Relaxed structures: Hf6O

One point defect at a time was put into Hf6O: O vacancy; Hf vacancy; H interstitial. The perfect cell has 28 atoms. Its lattice was held, and the atoms relaxed.

A neutral O vacancy in Hf6O (R-3), 28-atom cell, relaxed in r2SCAN:
{"group": "R-3", "cell": {"a": 11.099, "c": 15.289}, "sites": [["Hf", "18f", 0.0001, 0.1658, 0.9142], ["Hf", "18f", 0.0002, 0.3326, 0.7528], ["Hf", "18f", 0.0012, 0.1668, 0.2478], ["Hf", "18f", 0.0018, 0.8338, 0.4196], ["O", "9e", 0, 0.5, 0]]}

A neutral O vacancy in Hf6O (R-3), 28-atom cell, relaxed in PBEsol:
{"group": "R-3", "cell": {"a": 10.988, "c": 15.188}, "sites": [["Hf", "18f", 0, 0.1655, 0.9144], ["Hf", "18f", 0.0003, 0.3344, 0.4195], ["Hf", "18f", 0.0007, 0.1663, 0.2481], ["Hf", "18f", 0.0012, 0.8335, 0.4193], ["O", "9e", 0, 0.5, 0]]}

A neutral Hf vacancy in Hf6O (R-3), 28-atom cell, relaxed in r2SCAN:
27
Lattice="0 6.4081 5.0963 -5.5496 3.2041 -5.0963 -5.5496 -3.2041 5.0963" pbc="T T T"
Hf -4.617 1.601 -1.31
Hf -7.391 3.238 -1.276
Hf -4.614 4.807 -1.347
O -5.521 0.02 0
O -2.837 4.802 0.011
Hf -9.243 0.003 1.31
Hf -3.698 -0.006 1.324
Hf -6.433 1.582 1.326
Hf -0.928 1.604 1.342
Hf -9.209 3.249 1.322
Hf -3.705 3.183 1.341
Hf -3.719 6.419 1.327
Hf -6.423 8.038 1.334
Hf -4.629 -1.623 3.76
Hf -7.412 0.008 3.773
Hf -4.654 1.604 3.777
Hf -7.404 3.195 3.783
Hf -1.857 3.173 3.828
Hf -10.155 4.814 3.773
Hf -4.656 4.812 3.77
Hf -7.372 6.418 3.78
Hf -1.831 6.39 3.776
O -2.85 1.597 5.026
O -5.543 -3.185 5.097
Hf -6.505 1.59 6.416
Hf -3.674 3.153 6.407
Hf -6.479 4.804 6.36

A neutral Hf vacancy in Hf6O (R-3), 28-atom cell, relaxed in PBEsol:
27
Lattice="0 6.344 5.0628 -5.4941 3.172 -5.0628 -5.4941 -3.172 5.0628" pbc="T T T"
Hf -4.566 1.587 -1.299
Hf -7.313 3.198 -1.266
Hf -4.572 4.766 -1.333
O -5.469 0.015 -0.002
O -2.795 4.757 0.009
Hf -9.149 0.005 1.299
Hf -3.654 -0.004 1.311
Hf -6.379 1.566 1.31
Hf -0.921 1.594 1.328
Hf -9.115 3.212 1.305
Hf -3.676 3.15 1.316
Hf -3.689 6.356 1.308
Hf -6.365 7.955 1.322
Hf -4.574 -1.605 3.744
Hf -7.333 0.011 3.754
Hf -4.618 1.583 3.75
Hf -7.332 3.167 3.761
Hf -1.845 3.15 3.802
Hf -10.047 4.763 3.753
Hf -4.604 4.759 3.755
Hf -1.822 6.325 3.759
Hf -7.304 6.354 3.764
O -2.807 1.58 4.998
O -5.493 -3.156 5.064
Hf -6.412 4.751 6.328
Hf -6.434 1.579 6.371
Hf -3.633 3.123 6.359

A neutral H interstitial in Hf6O (R-3), 28-atom cell, relaxed in r2SCAN:
{"group": "R3", "cell": {"a": 11.099, "c": 15.289}, "sites": [["H", "3a", 0, 0, 0.8349], ["Hf", "9b", 0.0002, 0.1656, 0.4138], ["Hf", "9b", 0.0004, 0.8347, 0.5868], ["Hf", "9b", 0.0007, 0.667, 0.7471], ["Hf", "9b", 0.0008, 0.1699, 0.7474], ["Hf", "9b", 0.001, 0.8314, 0.9193], ["Hf", "9b", 0.0016, 0.3345, 0.9193], ["Hf", "9b", 0.1669, 0.4989, 0.7464], ["Hf", "9b", 0.167, 0.668, 0.9196], ["O", "3a", 0, 0, 0.5004], ["O", "9b", 0.1667, 0.8325, 0.833]]}

A neutral H interstitial in Hf6O (R-3), 28-atom cell, relaxed in PBEsol:
{"group": "R3", "cell": {"a": 10.988, "c": 15.188}, "sites": [["H", "3a", 0, 0, 0.8352], ["Hf", "9b", 0.0001, 0.6671, 0.0806], ["Hf", "9b", 0.0002, 0.1661, 0.4138], ["Hf", "9b", 0.0004, 0.1694, 0.7475], ["Hf", "9b", 0.0005, 0.8344, 0.5867], ["Hf", "9b", 0.0006, 0.8313, 0.9192], ["Hf", "9b", 0.001, 0.3343, 0.919], ["Hf", "9b", 0.1668, 0.4993, 0.7465], ["Hf", "9b", 0.1671, 0.1662, 0.2528], ["O", "3a", 0, 0, 0.5003], ["O", "9b", 0.1666, 0.8326, 0.833]]}
